Relaxed structures: La2O3

In La2O3, every La atom was replaced by Sc, Y, In or Gd. Each began in the structure of La2O3, and the atoms and the lattice relaxed within its symmetry.

Sc2O3 (P6/mmm), relaxed in PBE (VASP):
{"group": "P6/mmm", "cell": {"a": 5.544, "c": 2.822}, "sites": [["O", "3f", 0, 0.5, 0], ["Sc", "2d", "1/3", "2/3", 0.5]]}

Y2O3 (P6/mmm), relaxed in PBE (VASP):
{"group": "P6/mmm", "cell": {"a": 5.952, "c": 3.053}, "sites": [["O", "3f", 0, 0.5, 0], ["Y", "2d", "1/3", "2/3", 0.5]]}

In2O3 (P6/mmm), unstable to distortion according to a learned potential, relaxed in PBE (VASP):
{"group": "P6/mmm", "cell": {"a": 5.758, "c": 2.939}, "sites": [["In", "2d", "1/3", "2/3", 0.5], ["O", "3f", 0, 0.5, 0]]}

Gd2O3 (P6/mmm), spin-polarized, relaxed in PBE (VASP):
{"group": "P6/mmm", "cell": {"a": 6.064, "c": 3.113}, "sites": [["Gd", "2d", "1/3", "2/3", 0.5], ["O", "3f", 0, 0.5, 0]]}

Y2O3 (P6/mmm), held on the lattice of La2O3, relaxed in PBE (VASP):
{"group": "P6/mmm", "cell": {"a": 6.367, "c": 3.285}, "sites": [["O", "3f", 0, 0.5, 0], ["Y", "2d", "1/3", "2/3", 0.5]]}
